Computed properties of Rb2ScSbS4 (P2/m)

This crystal was derived from K2ScSbTe4 (P2/m) by replacing K by Rb, then replacing Te by S.

Structure relaxed by r2SCAN in the program VASP. Relaxed separately: the hybrid HSE06 (VASP) and PBEsol (VASP).

Computing times, on virtual CPUs of a shared Intel Xeon server
Method | k-points | One run
r2SCAN (VASP) | 4×7×4 | 4.2 min on 1 CPU
PBEsol (VASP) | 4×7×4 | 1.9 min on 1 CPU
HSE06 (VASP) | 3×4×3 | 5.7 min on 16 CPUs
One run is the wall time to compute the 8-atom cell from scratch, at fixed geometry with those k-points, plus any analysis of its bands, orbitals and charges, which differs between methods. Semilocal runs correct the energies, forces and stresses of HSE06 (VASP) for a coarse k-mesh, and a single run's time leaves them out.

Spin-orbit coupling is left out of the properties listed below, though the crystal holds Sb. The formation energy's elemental references include the S8 molecule. The HSE06 k-mesh is coarse, which can put its gap about 0.05 eV off.

The crystal is monoclinic, P2/m (No. 10), with a = 6.932 Å, b = 3.951 Å, c = 7.910 Å, β = 106.4°. Its sites are Rb 1a (0, 0, 0), 1e (1/2, 1/2, 0); Sc 1f (0, 1/2, 1/2); Sb 1g (1/2, 0, 1/2); S 2m (0.217, 0, 0.685), 2n (0.256, 1/2, 0.310). Rb has 6 S at 3.25 to 3.35 Å; Sc has 6 S at 2.63 to 2.66 Å; Sb has 6 S at 2.76 Å.

Band gap (eV): r2SCAN gives 1.72, HSE06 gives 2.10, PBEsol gives 1.39
Formation energy (eV/atom): r2SCAN gives −1.391, HSE06 gives −1.281, PBEsol gives −1.241
Volume per atom (Å³): r2SCAN gives 25.98, HSE06 gives 25.85, PBEsol gives 25.16
Mean static permittivity: PBEsol gives 24.6
Bulk modulus (GPa): r2SCAN gives 48, PBEsol gives 48
Harmonic-mean electron mass (m_e): HSE06 gives 0.400, PBEsol gives 0.750

In r2SCAN the gap is indirect; the valence edge is mainly S p and Sb s; the conduction edge is mainly Sc d.

At 0 K, PBEsol finds no imaginary vibration at the zone centre, though the machine-learned potential SevenNet-0 finds it unstable, with imaginary vibration at the zone centre (down to 65i cm⁻¹).